Relaxed structures: MgIn2Se4

In MgIn2Se4, every In atom was replaced by Sc or Y. Each began in the structure of MgIn2Se4, and the atoms and the lattice relaxed within its symmetry.

MgIn2Se4 (I-4), relaxed in HSE06 (VASP):
{"group": "I-4", "cell": {"a": 5.894, "c": 11.674}, "sites": [["In", "2b", 0, 0, 0.5], ["In", "2d", 0, 0.5, 0.75], ["Mg", "2a", 0, 0, 0], ["Se", "8g", 0.2347, 0.2635, 0.1319]]}

MgIn2Se4 (I-4), relaxed in PBEsol (VASP):
{"group": "I-4", "cell": {"a": 5.809, "c": 11.557}, "sites": [["In", "2b", 0, 0, 0.5], ["In", "2d", 0, 0.5, 0.75], ["Mg", "2a", 0, 0, 0], ["Se", "8g", 0.2254, 0.2726, 0.136]]}

MgIn2Se4 (I-4), relaxed in optPBE-vdW (VASP):
{"group": "I-4", "cell": {"a": 5.925, "c": 11.805}, "sites": [["In", "2b", 0, 0, 0.5], ["In", "2d", 0, 0.5, 0.75], ["Mg", "2a", 0, 0, 0], ["Se", "8g", 0.2262, 0.2683, 0.1339]]}

MgIn2Se4 (I-4), relaxed in LDA (GPAW):
{"group": "I-4", "cell": {"a": 5.71, "c": 11.406}, "sites": [["In", "2b", 0, 0, 0.5], ["In", "2d", 0, 0.5, 0.75], ["Mg", "2a", 0, 0, 0], ["Se", "8g", 0.2219, 0.2757, 0.1373]]}

MgIn2Se4 (I-4), relaxed in LAK (VASP):
{"group": "I-4", "cell": {"a": 5.938, "c": 11.868}, "sites": [["In", "2b", 0, 0, 0.5], ["In", "2d", 0, 0.5, 0.75], ["Mg", "2a", 0, 0, 0], ["Se", "8g", 0.2326, 0.2617, 0.1309]]}

MgIn2Se4 (I-4), relaxed in PBEsol0 (VASP):
{"group": "I-4", "cell": {"a": 5.806, "c": 11.499}, "sites": [["In", "2b", 0, 0, 0.5], ["In", "2d", 0, 0.5, 0.75], ["Mg", "2a", 0, 0, 0], ["Se", "8g", 0.2309, 0.2682, 0.1341]]}

MgSc2Se4 (I-4), relaxed in PBEsol (VASP):
{"group": "I-4", "cell": {"a": 5.846, "c": 11.675}, "sites": [["Mg", "2a", 0, 0, 0], ["Sc", "2b", 0, 0, 0.5], ["Sc", "2d", 0, 0.5, 0.75], ["Se", "8g", 0.239, 0.743, 0.3694]]}

MgSc2Se4 (I-4), relaxed in r2SCAN (VASP):
{"group": "I-4", "cell": {"a": 5.92, "c": 11.845}, "sites": [["Mg", "2a", 0, 0, 0], ["Sc", "2b", 0, 0, 0.5], ["Sc", "2d", 0, 0.5, 0.75], ["Se", "8g", 0.2461, 0.7477, 0.3728]]}

MgSc2Se4 (I-4), relaxed in optPBE-vdW (VASP):
{"group": "I-4", "cell": {"a": 5.944, "c": 11.869}, "sites": [["Mg", "2a", 0, 0, 0], ["Sc", "2b", 0, 0, 0.5], ["Sc", "2d", 0, 0.5, 0.75], ["Se", "8g", 0.2428, 0.7456, 0.3712]]}

MgSc2Se4 (I-4), relaxed in LAK (VASP):
{"group": "I-4", "cell": {"a": 5.959, "c": 11.958}, "sites": [["Mg", "2a", 0, 0, 0], ["Sc", "2b", 0, 0, 0.5], ["Sc", "2d", 0, 0.5, 0.75], ["Se", "8g", 0.2476, 0.7476, 0.3735]]}

MgSc2Se4 (I-4), relaxed in PBEsol0 (VASP):
{"group": "I-4", "cell": {"a": 5.848, "c": 11.709}, "sites": [["Mg", "2a", 0, 0, 0], ["Sc", "2b", 0, 0, 0.5], ["Sc", "2d", 0, 0.5, 0.75], ["Se", "8g", 0.2424, 0.745, 0.3711]]}

MgY2Se4 (I-4), relaxed in HSE06 (VASP):
{"group": "I-4", "cell": {"a": 6.052, "c": 12.827}, "sites": [["Mg", "2a", 0, 0, 0], ["Se", "8g", 0.2359, 0.2447, 0.1227], ["Y", "2b", 0, 0, 0.5], ["Y", "2d", 0, 0.5, 0.75]]}

MgY2Se4 (I-4), relaxed in PBEsol (VASP):
{"group": "I-4", "cell": {"a": 5.946, "c": 12.656}, "sites": [["Mg", "2a", 0, 0, 0], ["Se", "8g", 0.2275, 0.254, 0.1266], ["Y", "2b", 0, 0, 0.5], ["Y", "2d", 0, 0.5, 0.75]]}

MgY2Se4 (I-4), relaxed in r2SCAN (VASP):
{"group": "I-4", "cell": {"a": 6.041, "c": 12.781}, "sites": [["Mg", "2a", 0, 0, 0], ["Se", "8g", 0.2329, 0.2467, 0.1235], ["Y", "2b", 0, 0, 0.5], ["Y", "2d", 0, 0.5, 0.75]]}

MgY2Se4 (I-4), relaxed in LDA (GPAW):
{"group": "I-4", "cell": {"a": 5.844, "c": 12.47}, "sites": [["Mg", "2a", 0, 0, 0], ["Se", "8g", 0.2227, 0.2581, 0.1283], ["Y", "2b", 0, 0, 0.5], ["Y", "2d", 0, 0.5, 0.75]]}

MgY2Se4 (I-4), relaxed in PBEsol0 (VASP):
{"group": "I-4", "cell": {"a": 5.954, "c": 12.698}, "sites": [["Mg", "2a", 0, 0, 0], ["Se", "8g", 0.2305, 0.2499, 0.1248], ["Y", "2b", 0, 0, 0.5], ["Y", "2d", 0, 0.5, 0.75]]}

MgY2Se4 (I-4), held on the lattice of MgIn2Se4, relaxed in HSE06 (VASP):
{"group": "I-4", "cell": {"a": 5.899, "c": 11.661}, "sites": [["Mg", "2a", 0, 0, 0], ["Se", "8g", 0.2124, 0.2649, 0.1326], ["Y", "2b", 0, 0, 0.5], ["Y", "2d", 0, 0.5, 0.75]]}

MgY2Se4 (I-4), held on the lattice of MgIn2Se4, relaxed in PBEsol (VASP):
{"group": "I-4", "cell": {"a": 5.809, "c": 11.557}, "sites": [["Mg", "2a", 0, 0, 0], ["Se", "8g", 0.2064, 0.2721, 0.1359], ["Y", "2b", 0, 0, 0.5], ["Y", "2d", 0, 0.5, 0.75]]}

MgY2Se4 (I-4), held on the lattice of MgIn2Se4, relaxed in r2SCAN (VASP):
{"group": "I-4", "cell": {"a": 5.883, "c": 11.656}, "sites": [["Mg", "2a", 0, 0, 0], ["Se", "8g", 0.2104, 0.2657, 0.1329], ["Y", "2b", 0, 0, 0.5], ["Y", "2d", 0, 0.5, 0.75]]}

MgY2Se4 (I-4), held on the lattice of MgIn2Se4, relaxed in LDA (GPAW):
{"group": "I-4", "cell": {"a": 5.71, "c": 11.406}, "sites": [["Mg", "2a", 0, 0, 0], ["Se", "8g", 0.203, 0.2747, 0.137], ["Y", "2b", 0, 0, 0.5], ["Y", "2d", 0, 0.5, 0.75]]}

MgY2Se4 (I-4), held on the lattice of MgIn2Se4, relaxed in PBEsol0 (VASP):
{"group": "I-4", "cell": {"a": 5.807, "c": 11.498}, "sites": [["Mg", "2a", 0, 0, 0], ["Se", "8g", 0.2075, 0.2697, 0.1348], ["Y", "2b", 0, 0, 0.5], ["Y", "2d", 0, 0.5, 0.75]]}
